Computed properties of Pb5SSe3Te (I4mm)

The starting structure is that of PbSe (Fm-3m), with 1/5 of the Se replaced by S and 1/5 of the Se replaced by Te in one ordered arrangement.

Method
We optimised the atoms and lattice with plane-wave HSE06 in our DFT code, keeping the symmetry. For comparison we relaxed it with r2SCAN (our DFT code) and the machine-learned potential PET-OMat-S.

Computing times, on virtual CPUs of a shared AMD EPYC server
Method | k-points | One run
HSE06 (our DFT code) | 6×6×6 | 69 s on 12 CPUs
HSE06 (VASP) | 4×4×4 | not given
r2SCAN (our DFT code) | 6×6×6 | 1.9 min on 1 CPU
rMS-RPBEl (VASP) | 6×6×6 | not given
TPSS (VASP) | 6×6×6 | not given
HISS (our DFT code) | 4×4×4 | 1.6 min on 4 CPUs
PET-OMat-S | n/a | under 1 s on 1 CPU
One run is the wall time to compute the 10-atom cell from scratch, at fixed geometry with those k-points, plus any analysis of its bands, orbitals and charges, which differs between methods. Semilocal runs correct the energies, forces and stresses of HSE06 (VASP) and HISS (our DFT code) for a coarse k-mesh, and a single run's time leaves them out.

Spin-orbit coupling is left out of the properties listed below, though the crystal holds Pb and Te. The formation energy's elemental references include the S8 molecule.

Properties
Method | Band gap (eV) | Formation energy (eV/atom) | Volume per atom (Å³) | Harmonic-mean electron mass (m_e)
HSE06 | 0.82 | −0.546 | 30.28 | n/a
r2SCAN | 0.70 | −0.622 | 30.38 | 0.439
PET-OMat-S | n/a | −0.511 | 30.87 | n/a

In HSE06 the gap is nearly direct; the valence edge is mainly Te p and Pb s. Local-orbital PBEsol in the program CP2K disagrees on the band gap, giving 0.22 eV. rMS-RPBEl in the program VASP disagrees on the harmonic-mean electron mass, giving 0.640 m_e.

Stability
The polar vibrations of monochalcogenides of Ge, Sn or Pb are sensitive to the pseudopotential, the basis and, with a narrow gap or none, the k-mesh. Under one functional, two programs can differ on them by tens of cm⁻¹, and even on whether the cell is stable, so a difference between methods needn't come from the functional. At 0 K, PBEsol in our DFT code finds it unstable, with imaginary vibration at the zone centre (down to 36i cm⁻¹).

Structure
Tetragonal, I4mm (No. 107), with a = 4.389 Å, c = 31.441 Å
S 2a (0, 0, 0.6993)
Se 2a (0, 0, 0.1029), 2a (0, 0, 0.9053), 2a (0, 0, 0.5043)
Te 2a (0, 0, 0.3036)
Pb 2a (0, 0, 0.9978), 2a (0, 0, 0.5988), 2a (0, 0, 0.1953), 2a (0, 0, 0.7890), 2a (0, 0, 0.4037)